Relaxed structures: CaRhN

In CaRhN, every Rh atom was replaced by Ga, Pd or Pt. Each began in the structure of CaRhN, and the atoms and the lattice relaxed within its symmetry.

CaRhN (P4/mmm), relaxed in rev-vdW-DF2 (VASP):
{"group": "P4/mmm", "cell": {"a": 3.573, "c": 3.755}, "sites": [["Ca", "1a", 0, 0, 0], ["N", "1c", 0.5, 0.5, 0], ["Rh", "1d", 0.5, 0.5, 0.5]]}

CaRhN (P4/mmm), relaxed in r2SCAN-L (VASP):
{"group": "P4/mmm", "cell": {"a": 3.583, "c": 3.77}, "sites": [["Ca", "1a", 0, 0, 0], ["N", "1c", 0.5, 0.5, 0], ["Rh", "1d", 0.5, 0.5, 0.5]]}

CaRhN (P4/mmm), relaxed in r2SCAN+D3(BJ)-ATM+SOC (our DFT code):
{"group": "P4/mmm", "cell": {"a": 3.569, "c": 3.742}, "sites": [["Ca", "1a", 0, 0, 0], ["N", "1c", 0.5, 0.5, 0], ["Rh", "1d", 0.5, 0.5, 0.5]]}

CaRhN (P4/mmm), relaxed in optB88-vdW (SIESTA):
{"group": "P4/mmm", "cell": {"a": 3.58, "c": 3.798}, "sites": [["Ca", "1a", 0, 0, 0], ["N", "1c", 0.5, 0.5, 0], ["Rh", "1d", 0.5, 0.5, 0.5]]}

CaGaN (P4/mmm), unstable to distortion according to a learned potential, relaxed in r2SCAN (our DFT code):
{"group": "P4/mmm", "cell": {"a": 3.504, "c": 4.0}, "sites": [["Ca", "1a", 0, 0, 0], ["Ga", "1d", 0.5, 0.5, 0.5], ["N", "1c", 0.5, 0.5, 0]]}

CaGaN (P4/mmm), unstable to distortion according to a learned potential, relaxed in PBEsol (our DFT code):
{"group": "P4/mmm", "cell": {"a": 3.472, "c": 3.996}, "sites": [["Ca", "1a", 0, 0, 0], ["Ga", "1d", 0.5, 0.5, 0.5], ["N", "1c", 0.5, 0.5, 0]]}

CaGaN (P4/mmm), unstable to distortion according to a learned potential, relaxed in rev-vdW-DF2 (VASP):
{"group": "P4/mmm", "cell": {"a": 3.493, "c": 4.052}, "sites": [["Ca", "1a", 0, 0, 0], ["Ga", "1d", 0.5, 0.5, 0.5], ["N", "1c", 0.5, 0.5, 0]]}

CaGaN (P4/mmm), unstable to distortion according to a learned potential, relaxed in r2SCAN-L (VASP):
{"group": "P4/mmm", "cell": {"a": 3.495, "c": 4.031}, "sites": [["Ca", "1a", 0, 0, 0], ["Ga", "1d", 0.5, 0.5, 0.5], ["N", "1c", 0.5, 0.5, 0]]}

CaPdN (P4/mmm), relaxed in r2SCAN (our DFT code):
{"group": "P4/mmm", "cell": {"a": 3.545, "c": 3.883}, "sites": [["Ca", "1a", 0, 0, 0], ["N", "1c", 0.5, 0.5, 0], ["Pd", "1d", 0.5, 0.5, 0.5]]}

CaPdN (P4/mmm), relaxed in PBEsol (our DFT code):
{"group": "P4/mmm", "cell": {"a": 3.521, "c": 3.847}, "sites": [["Ca", "1a", 0, 0, 0], ["N", "1c", 0.5, 0.5, 0], ["Pd", "1d", 0.5, 0.5, 0.5]]}

CaPdN (P4/mmm), relaxed in rev-vdW-DF2 (VASP):
{"group": "P4/mmm", "cell": {"a": 3.535, "c": 3.884}, "sites": [["Ca", "1a", 0, 0, 0], ["N", "1c", 0.5, 0.5, 0], ["Pd", "1d", 0.5, 0.5, 0.5]]}

CaPdN (P4/mmm), relaxed in r2SCAN-L (VASP):
{"group": "P4/mmm", "cell": {"a": 3.537, "c": 3.914}, "sites": [["Ca", "1a", 0, 0, 0], ["N", "1c", 0.5, 0.5, 0], ["Pd", "1d", 0.5, 0.5, 0.5]]}

CaPtN (P4/mmm), relaxed in PBEsol (our DFT code):
{"group": "P4/mmm", "cell": {"a": 3.575, "c": 3.795}, "sites": [["Ca", "1a", 0, 0, 0], ["N", "1c", 0.5, 0.5, 0], ["Pt", "1d", 0.5, 0.5, 0.5]]}

CaPtN (P4/mmm), relaxed in rev-vdW-DF2 (VASP):
{"group": "P4/mmm", "cell": {"a": 3.589, "c": 3.831}, "sites": [["Ca", "1a", 0, 0, 0], ["N", "1c", 0.5, 0.5, 0], ["Pt", "1d", 0.5, 0.5, 0.5]]}

CaPtN (P4/mmm), relaxed in r2SCAN-L (VASP):
{"group": "P4/mmm", "cell": {"a": 3.598, "c": 3.848}, "sites": [["Ca", "1a", 0, 0, 0], ["N", "1c", 0.5, 0.5, 0], ["Pt", "1d", 0.5, 0.5, 0.5]]}

CaPtN (P4/mmm), relaxed in r2SCAN+D3(BJ)-ATM+SOC (our DFT code):
{"group": "P4/mmm", "cell": {"a": 3.587, "c": 3.808}, "sites": [["Ca", "1a", 0, 0, 0], ["N", "1c", 0.5, 0.5, 0], ["Pt", "1d", 0.5, 0.5, 0.5]]}

CaPtN (P4/mmm), relaxed in optB88-vdW (SIESTA):
{"group": "P4/mmm", "cell": {"a": 3.601, "c": 3.868}, "sites": [["Ca", "1a", 0, 0, 0], ["N", "1c", 0.5, 0.5, 0], ["Pt", "1d", 0.5, 0.5, 0.5]]}
